Relaxed structures: InSe3

The amount of Bi in InSe3 was varied, by putting it in place of one Se atom (site 6 of 6) in cells of 48, 32 and 16 atoms. In each cell the atoms and the lattice relaxed.

InSe3 (P1), relaxed in LDA (GPAW):
8
Lattice="3.9756 0.0515 -0.0741 1.5591 6.5898 0.0226 1.6407 2.7077 8.1259" pbc="T T T"
Se 1.962 1.767 0.415
Se 1.604 4.847 1.785
Se 2.005 1.793 2.821
In 3.651 5.858 3.174
Se 3.057 4.876 5.49
Se 1.331 2.107 5.641
Se 5.494 6.768 5.761
In 5.605 2.857 8.021

InSe3 (P1), relaxed in r2SCAN+rVV10 (our DFT code):
8
Lattice="4.081 -0.0135 -0.0164 1.4907 6.8 0.032 1.7611 2.7592 8.3353" pbc="T T T"
Se 2.072 1.704 0.48
Se 1.482 5.007 1.813
Se 2.136 1.724 2.87
In 3.557 5.969 3.225
Se 3.089 5.132 5.626
Se 1.449 2.163 5.855
Se 5.701 6.968 6.022
In 1.787 2.836 8.313

InSe3 (P1), relaxed in HSE06+D3(BJ) (our DFT code):
8
Lattice="4.0187 -0.0086 -0.0364 1.4752 6.6375 0.0223 1.6958 2.6923 8.196" pbc="T T T"
Se 2.049 1.719 0.457
Se 1.464 4.869 1.765
Se 2.091 1.727 2.834
In 3.521 5.825 3.172
Se 3.01 4.948 5.531
Se 1.382 2.109 5.729
Se 5.568 6.774 5.907
In 1.728 2.789 8.163

Bi substituting for Se (site 6 of 6) in InSe3 (P1), 2.78% Bi, spin-polarized, relaxed in r2SCAN+D3(BJ) (our DFT code):
48
Lattice="6.3869 -2.7973 -8.3787 -9.7039 -6.8954 -0.0245 -8.4405 4.0561 -8.2915" pbc="T T T"
Se -9.705 -3.895 -16.173
Se -6.141 -0.539 -14.911
Se -2.063 -0.514 -14.864
Se -9.654 -3.883 -13.787
Se -5.523 -3.874 -13.825
In -9.688 -6.445 -13.475
In -4.095 0.436 -13.428
Se -6.016 -7.262 -11.075
Se -4.511 -0.608 -11.141
Se -8.726 -0.388 -11.114
Se -0.445 -0.417 -11.064
Se -6.216 -3.452 -10.861
Se -2.038 -3.453 -10.875
Se -10.32 -3.521 -10.794
Se -11.664 -5.494 -10.688
Se -7.517 -5.442 -10.671
Se -3.338 -5.434 -10.698
Se -14.303 -3.4 -10.746
Bi -6.187 1.358 -10.247
In -3.314 -9.573 -8.373
In -5.851 -2.774 -8.413
In -1.764 -2.704 -8.438
In 2.316 -2.708 -8.4
In -9.976 -2.823 -8.349
In -14.03 -2.702 -8.329
Se -5.363 -7.961 -7.873
Se -7.928 -1.173 -7.888
Se -3.833 -1.094 -7.931
Se 0.269 -1.077 -7.87
Se -11.96 -1.117 -7.834
Se -1.817 -4.6 -6.655
Se -5.866 -4.616 -6.581
Se -14.049 -4.585 -6.521
Se -9.971 -4.643 -6.5
Se -3.734 -1.056 -5.552
Se -5.308 -7.961 -5.486
Se -7.833 -1.098 -5.507
Se 0.339 -1.104 -5.487
In 0.239 -3.668 -5.244
In -3.802 -3.605 -5.204
In -7.876 -3.651 -5.142
In -11.982 -3.629 -5.099
Se -4.166 -4.364 -2.772
Se -8.242 -4.473 -2.723
Se -4.345 -0.554 -2.492
Se -5.657 -2.545 -2.357
Se -1.699 -2.537 -2.38
Se -0.253 -0.611 -2.434

Bi substituting for Se (site 6 of 6) in InSe3 (P1), 2.78% Bi, spin-polarized, relaxed in rVV10 (our DFT code):
48
Lattice="6.4856 -2.8248 -8.5299 -9.8693 -6.9475 -0.0419 -8.5012 3.9488 -8.3388" pbc="T T T"
Se -9.8 -4.01 -16.383
Se -6.134 -0.745 -15.083
Se -2.015 -0.69 -15.057
Se -5.528 -4 -13.99
Se -9.711 -4.033 -13.935
In -9.766 -6.652 -13.657
In -4.068 0.287 -13.575
Se -6.094 -7.413 -11.209
Se -4.55 -0.734 -11.22
Se -8.823 -0.565 -11.172
Se -0.415 -0.543 -11.159
Se -6.321 -3.513 -11.057
Se -2.077 -3.521 -11.068
Se -10.494 -3.605 -10.982
Se -3.421 -5.547 -10.869
Se -14.555 -3.496 -10.933
Se -11.865 -5.637 -10.834
Se -7.661 -5.555 -10.839
Bi -6.303 1.269 -10.356
In -3.379 -9.631 -8.562
In -1.762 -2.759 -8.57
In -10.079 -2.913 -8.474
In -5.908 -2.838 -8.545
In 2.367 -2.742 -8.548
In -14.195 -2.826 -8.445
Se -5.457 -7.98 -8.017
Se -8.013 -1.191 -7.969
Se -3.86 -1.102 -8.027
Se 0.296 -1.074 -7.96
Se -12.105 -1.177 -7.909
Se -1.81 -4.723 -6.767
Se -5.91 -4.747 -6.693
Se -14.203 -4.774 -6.613
Se -10.062 -4.803 -6.6
Se -5.357 -7.999 -5.567
Se -3.712 -1.103 -5.591
Se -7.877 -1.163 -5.527
Se 0.422 -1.148 -5.514
In 0.272 -3.768 -5.316
In -3.823 -3.709 -5.274
In -12.106 -3.787 -5.153
In -7.945 -3.776 -5.2
Se -4.237 -4.445 -2.776
Se -8.357 -4.597 -2.721
Se -4.439 -0.557 -2.552
Se -0.324 -0.574 -2.519
Se -5.804 -2.594 -2.393
Se -1.812 -2.557 -2.43

Bi substituting for Se (site 6 of 6) in InSe3 (P1), 2.78% Bi, spin-polarized, relaxed in r2SCAN+rVV10 (our DFT code):
48
Lattice="6.3822 -2.789 -8.3771 -9.6902 -6.8928 -0.0135 -8.4109 4.0429 -8.2716" pbc="T T T"
Se -9.668 -3.891 -16.147
Se -6.103 -0.546 -14.887
Se -2.036 -0.517 -14.845
Se -9.619 -3.88 -13.756
Se -5.495 -3.865 -13.798
In -9.647 -6.442 -13.445
In -4.06 0.438 -13.402
Se -6 -7.271 -11.055
Se -4.494 -0.621 -11.121
Se -8.699 -0.409 -11.088
Se -0.434 -0.431 -11.05
Se -2.034 -3.454 -10.865
Se -10.298 -3.526 -10.775
Se -6.203 -3.453 -10.847
Se -11.644 -5.503 -10.664
Se -7.506 -5.447 -10.652
Se -3.335 -5.438 -10.683
Se -14.275 -3.406 -10.724
Bi -6.173 1.348 -10.226
In -3.304 -9.56 -8.363
In -5.829 -2.77 -8.398
In -1.75 -2.699 -8.429
In 2.321 -2.701 -8.396
In -9.945 -2.825 -8.33
In -13.992 -2.707 -8.306
Se -5.349 -7.945 -7.863
Se -7.903 -1.168 -7.87
Se -3.815 -1.086 -7.92
Se 0.279 -1.068 -7.861
Se -11.926 -1.116 -7.814
Se -5.843 -4.614 -6.569
Se -1.803 -4.598 -6.647
Se -14.009 -4.591 -6.499
Se -9.94 -4.646 -6.481
Se -5.293 -7.943 -5.471
Se -7.808 -1.095 -5.485
Se -3.715 -1.05 -5.537
Se 0.351 -1.099 -5.473
In 0.252 -3.663 -5.233
In -3.781 -3.6 -5.19
In -11.944 -3.629 -5.075
In -7.846 -3.649 -5.122
Se -4.162 -4.376 -2.764
Se -8.23 -4.489 -2.709
Se -4.344 -0.56 -2.49
Se -1.709 -2.543 -2.376
Se -0.263 -0.61 -2.438
Se -5.658 -2.555 -2.349

Bi substituting for Se (site 6 of 6) in InSe3 (P1), 2.78% Bi, spin-polarized, relaxed in HSE06+D3(BJ) (our DFT code):
48
Lattice="6.3129 -2.6992 -8.2655 -9.5576 -6.7468 0.0327 -8.2385 3.9315 -8.106" pbc="T T T"
Se -9.453 -3.751 -15.85
Se -5.927 -0.556 -14.63
Se -1.93 -0.517 -14.612
Se -9.423 -3.756 -13.472
Se -5.369 -3.729 -13.53
In -9.425 -6.304 -13.177
In -3.909 0.436 -13.15
Se -4.385 -0.661 -10.911
Se -8.525 -0.469 -10.859
Se -0.388 -0.469 -10.865
Se -5.893 -7.16 -10.842
Se -6.09 -3.376 -10.665
Se -1.984 -3.382 -10.696
Se -10.132 -3.447 -10.587
Se -3.281 -5.343 -10.479
Se -14.067 -3.332 -10.538
Se -11.457 -5.413 -10.438
Se -7.386 -5.349 -10.437
Bi -6.041 1.289 -10.006
In -1.688 -2.613 -8.286
In 2.323 -2.608 -8.281
In -3.23 -9.305 -8.221
In -9.755 -2.755 -8.164
In -5.703 -2.692 -8.24
In -13.736 -2.64 -8.137
Se -3.722 -1.01 -7.773
Se -5.249 -7.705 -7.717
Se -7.747 -1.1 -7.707
Se 0.31 -0.987 -7.735
Se -11.702 -1.053 -7.644
Se -1.744 -4.505 -6.532
Se -13.757 -4.525 -6.36
Se -5.721 -4.529 -6.439
Se -9.749 -4.571 -6.343
Se -3.645 -0.981 -5.401
Se 0.368 -1.026 -5.359
Se -5.21 -7.704 -5.337
Se -7.676 -1.036 -5.335
In 0.296 -3.578 -5.13
In -3.679 -3.516 -5.065
In -7.681 -3.576 -4.981
In -11.717 -3.568 -4.931
Se -4.107 -4.345 -2.684
Se -8.115 -4.469 -2.614
Se -4.307 -0.562 -2.46
Se -0.284 -0.592 -2.431
Se -5.601 -2.544 -2.273
Se -1.701 -2.513 -2.317

Bi substituting for Se (site 6 of 6) in InSe3 (P1), 4.17% Bi, relaxed in r2SCAN+D3(BJ) (our DFT code):
32
Lattice="-6.6523 6.8983 0.0132 -3.7987 -4.1353 8.3078 5.8965 2.7828 8.3216" pbc="T T T"
Se -2.013 1.666 0.485
Se -1.995 1.751 2.881
In -4.554 6.074 3.216
In -1.995 -0.794 3.269
Se -2.438 -1.868 5.542
Se -5.004 5.219 5.608
Se -0.866 5.275 5.571
Se 1.445 2.134 5.839
Se -2.651 2.212 5.833
Se -6.594 2.083 5.868
Se 0.138 0.14 5.976
Se -2.355 7.086 6.006
Bi -4.145 0.048 6.46
In -2.23 2.939 8.223
In -3.756 -4.101 8.301
In 1.847 2.805 8.288
In -6.306 2.885 8.309
Se -1.729 -2.433 8.772
Se -4.29 4.541 8.796
Se -0.161 4.503 8.795
Se -2.269 1.008 9.996
Se -6.339 0.983 10.085
Se 1.848 0.978 10.125
Se -0.748 7.885 10.157
Se -1.664 -2.4 11.162
Se -4.214 4.524 11.179
Se -0.162 4.509 11.184
In -0.224 1.938 11.443
In -4.259 1.964 11.467
Se -0.718 1.071 13.847
Se -4.856 4.951 14.169
Se -2.151 2.961 14.302

Bi substituting for Se (site 6 of 6) in InSe3 (P1), 4.17% Bi, relaxed in rVV10 (our DFT code):
32
Lattice="-6.7656 6.9136 0.0531 -3.8629 -4.0961 8.4218 5.9389 2.7809 8.4217" pbc="T T T"
Se -1.97 1.735 0.534
Se -2.025 1.849 3.036
In -4.606 6.061 3.325
In -2.025 -0.756 3.353
Se -2.573 -1.879 5.675
Se -0.889 5.149 5.652
Se -2.905 2.244 5.829
Se 1.382 2.184 5.846
Se -5.159 5.195 5.774
Se -6.784 2.182 5.905
Se 0.048 0.147 6.062
Se -2.447 6.983 6.108
Bi -4.288 -0.005 6.758
In -2.269 3.035 8.258
In 1.896 2.858 8.351
In -6.422 2.982 8.419
In -10.566 2.819 8.493
Se -1.764 -2.342 8.92
Se -0.148 4.598 8.898
Se -4.348 4.659 8.952
Se -2.339 1.002 10.046
Se -6.464 0.991 10.207
Se 1.882 0.963 10.216
Se -0.831 7.845 10.381
Se -1.68 -2.323 11.379
Se -4.261 4.587 11.397
Se -0.165 4.554 11.355
In -0.251 1.92 11.527
In -4.328 1.962 11.613
Se -0.69 1.135 14.049
Se -4.999 4.956 14.378
Se -2.309 3.016 14.472

Bi substituting for Se (site 6 of 6) in InSe3 (P1), 4.17% Bi, relaxed in r2SCAN+rVV10 (our DFT code):
32
Lattice="-6.6367 6.8854 0.0203 -3.8033 -4.1319 8.3026 5.8754 2.7791 8.3028" pbc="T T T"
Se -2.006 1.671 0.485
Se -1.988 1.759 2.885
In -4.536 6.064 3.22
In -1.984 -0.785 3.278
Se -2.449 -1.876 5.543
Se -5.004 5.191 5.605
Se -0.874 5.25 5.562
Se 1.425 2.128 5.824
Se -2.665 2.209 5.82
Se -6.602 2.076 5.86
Se 0.119 0.129 5.967
Se -2.367 7.063 5.996
Bi -4.159 0.045 6.457
In -2.23 2.934 8.212
In -3.759 -4.096 8.295
In 1.838 2.8 8.275
In -6.301 2.882 8.302
Se -1.736 -2.422 8.761
Se -4.286 4.54 8.785
Se -0.165 4.503 8.782
Se -2.269 1.001 9.982
Se -6.332 0.976 10.073
Se 1.841 0.975 10.113
Se -0.753 7.87 10.145
Se -1.671 -2.393 11.157
Se -4.213 4.52 11.173
Se -0.167 4.507 11.176
In -0.228 1.935 11.435
In -4.253 1.96 11.459
Se -0.741 1.052 13.833
Se -4.871 4.936 14.15
Se -2.181 2.946 14.284

Bi substituting for Se (site 6 of 6) in InSe3 (P1), 8.33% Bi, relaxed in r2SCAN+D3(BJ) (our DFT code) (doubtful: the cells may differ in a second way, such as a distortion that only some of them made, so their differences needn't come from the stated change):
16
Lattice="-2.3176 6.8161 0.0299 -8.0643 -0.2668 0.3035 -2.4633 2.5961 8.5451" pbc="T T T"
Se -2.325 1.715 0.443
Se -6.465 1.712 0.828
Se -2.464 5.111 1.744
Se -6.63 5.082 1.928
Se -2.307 1.765 2.82
In -4.492 6.017 3.146
In -8.544 5.942 3.529
Se -6.46 1.636 3.639
Se -4.42 4.975 5.52
Se -8.552 4.505 5.659
Se -4.626 8.591 6.142
Se -6.051 6.641 6.208
Se -8.559 8.347 6.444
Bi -10.066 6.143 7.127
In -2.692 2.755 8.474
In -6.94 2.775 8.597

Bi substituting for Se (site 6 of 6) in InSe3 (P1), 8.33% Bi, relaxed in rVV10 (our DFT code) (doubtful: the cells may differ in a second way, such as a distortion that only some of them made, so their differences needn't come from the stated change):
16
Lattice="-2.3821 6.8599 0.1087 -8.1819 -0.2282 0.2016 -2.4052 2.7542 8.643" pbc="T T T"
Se -2.209 1.82 0.49
Se -6.436 1.776 0.741
Se -6.656 5.097 1.947
Se -2.463 5.108 1.858
Se -2.244 1.823 2.943
In -4.531 6.056 3.286
Se -6.465 1.753 3.36
In -8.619 6.012 3.547
Se -4.56 5.045 5.733
Se -8.709 4.671 5.803
Se -4.743 8.768 6.232
Se -6.316 6.835 6.327
Se -8.735 8.57 6.404
Bi -10.414 6.394 7.154
In -2.548 2.909 8.573
In -6.753 2.974 8.609

Bi substituting for Se (site 6 of 6) in InSe3 (P1), 8.33% Bi, relaxed in r2SCAN+rVV10 (our DFT code) (doubtful: the cells may differ in a second way, such as a distortion that only some of them made, so their differences needn't come from the stated change):
16
Lattice="-2.325 6.8114 0.0341 -8.0498 -0.2527 0.3046 -2.4651 2.6017 8.535" pbc="T T T"
Se -2.316 1.727 0.441
Se -6.454 1.73 0.833
Se -2.472 5.107 1.744
Se -6.631 5.088 1.925
Se -2.301 1.774 2.822
In -4.495 6.02 3.149
In -8.538 5.951 3.531
Se -6.446 1.654 3.636
Se -4.431 4.959 5.517
Se -8.549 4.513 5.662
Se -4.625 8.582 6.135
Se -6.063 6.633 6.204
Se -8.547 8.357 6.442
Bi -10.075 6.161 7.12
In -2.694 2.762 8.459
In -6.935 2.796 8.584
